Crystal record: YNi2SiGe (Pma2)

YNi2SiGe was derived from YPt2Ge2 (P4/nmm) by replacing Pt by Ni, then making a 2 + 2 superlattice of Ge and Si (110) planes.

Method
r2SCAN: meta-GGA DFT (our DFT code), gave the structure
HSE06: hybrid DFT (our DFT code), relaxed for itself
PBEsol: plane-wave DFT (our DFT code), relaxed for itself

Computing times, on virtual CPUs of a shared AMD EPYC server
Method | k-points | One run
r2SCAN (our DFT code) | 6×6×3 | 2.4 min on 2 CPUs
r2SCAN (VASP) | 6×6×3 | not given
PBEsol (our DFT code) | 6×6×3 | 2.3 min on 1 CPU
r2SCAN+rVV10 (our DFT code) | 6×6×3 | 71 s on 2 CPUs
HSE06 (our DFT code) | 6×6×3 | 1.9 min on 12 CPUs
HSE12s (our DFT code) | 6×6×3 | 2.5 min on 12 CPUs
One run is the wall time to compute the 20-atom cell from scratch, at fixed geometry with those k-points, plus any analysis of its bands, orbitals and charges, which differs between methods.

The properties listed below are for a state with no moment on Ni. HSE06 tends to make a metal's bands too wide and its moments too large, so a GGA is often nearer to measurement. The density of states is a broadened average over interpolated bands, and can be 20% or more from the value at the Fermi level itself. The k-mesh alone can make changes of about 3% in the density of states, so its trend here is hardly resolved.

Properties
Formation energy (eV/atom): r2SCAN gives −0.795, HSE06 gives −0.820, PBEsol gives −0.841
Volume per atom (Å³): r2SCAN gives 15.21, HSE06 gives 15.17, PBEsol gives 14.95
Bulk modulus (GPa): PBEsol gives 145
Density of states within 0.4 eV of E_F (states/eV per atom): r2SCAN gives 0.50, HSE06 gives 0.36, PBEsol gives 0.53

It has no band gap in r2SCAN. It has none in HSE06 or HSE12s either.

Stability
At 0 K, PBEsol finds no imaginary vibration at the zone centre.

Structure
The crystal is orthorhombic (Pma2). Its primitive cell in extended XYZ format, in Å:
20
Lattice="0 5.6491 0 0 0 5.6672 9.4997 0 0" pbc="T T T"
Si 4.75 0 0.029
Si 4.75 2.825 0.029
Si 1.208 4.237 1.413
Si 8.291 1.412 1.413
Ge 4.75 2.825 2.809
Ge 4.75 0 2.809
Ge 1.23 1.412 4.25
Ge 8.269 4.237 4.25
Y 7.139 4.237 1.412
Y 7.122 1.412 4.253
Y 2.36 1.412 1.412
Y 2.377 4.237 4.253
Ni 0 0 0.05
Ni 0 2.825 2.779
Ni 0 2.825 0.05
Ni 0 0 2.779
Ni 3.508 4.237 1.364
Ni 3.601 1.412 4.31
Ni 5.992 1.412 1.364
Ni 5.899 4.237 4.31